Computed properties of CaCuFeGe2 (I-4m2)

CaCuFeGe2 was built from CaIrFeGe2 (I-4m2) by replacing Ir by Cu.

Structure relaxed by PBEsol in the program VASP. Relaxed separately: the machine-learned potential PET-OMat-S and r2SCAN (VASP).

Computing times, on virtual CPUs of a shared Intel Xeon server
Method | k-points | One run
PBEsol (VASP) | 10×10×10 | not given
r2SCAN (VASP) | 10×10×10 | not given
PET-OMat-S | n/a | under 1 s on 1 CPU
PBEsol+DMFT (w2dynamics) | 12×12×12 | 4.9 min on 8 CPUs
One run is the wall time to compute the 5-atom cell from scratch, at fixed geometry with those k-points, plus any analysis of its bands, orbitals and charges, which differs between methods. DMFT's k-points and times are for primitive cells, which can have fewer atoms, and one run covers its bands and all the iterations of its loop.

The anisotropy is the energy with the spins across an axis, as a mean over such directions, less that with them along it. Here that axis is the crystal's main axis of symmetry. It is the spin-orbit part alone, with no dipolar or shape energy, for a perfectly ordered crystal at 0 K, from the magnetic force theorem on a finer k-mesh than the one listed (in the first method, 17×17×17). In tests on 17 metals, PBEsol gave the measured sign for 16, but came within a factor of two for only 10. Bulk CaCuFeGe2 was computed with parallel spins. At its relaxed geometry under PBEsol, the lower of two antiparallel starts ends about 45 meV per magnetic atom lower, so the moment, gap and stability given are not the ground state's.

Formation energy (eV/atom): PBEsol gives −0.351, PET-OMat-S gives −0.321
Spin moment per atom (μB): PBEsol gives 0.41, r2SCAN gives 0.57
Volume per atom (Å³): PBEsol gives 16.71, PET-OMat-S gives 17.53
Magnetocrystalline anisotropy (positive for an easy axis), in meV/atom: PBEsol gives −0.140

It has no band gap in PBEsol, and the states at the Fermi level are mainly Fe d. Dynamical mean-field theory (PBEsol+DMFT in w2dynamics; U = 6.6 eV and J = 0.82 eV on Fe d) describes the paramagnet at 600 K. Such results depend on U and J. The paramagnet is a metal whose quasiparticles are damped, so its mass enhancement is rough. It has a mass enhancement of 2.8 and unscreened d moments of up to 1.4 μB.

At 0 K, PET-OMat-S finds no imaginary vibration in a supercell of 40 atoms.

Tetragonal, I-4m2 (No. 119), with a = 4.047 Å, c = 10.200 Å
Ca 2a (0, 0, 0)
Fe 2d (1/2, 0, 1/4)
Ge 4e (0, 0, 0.3739)
Cu 2c (0, 1/2, 1/4)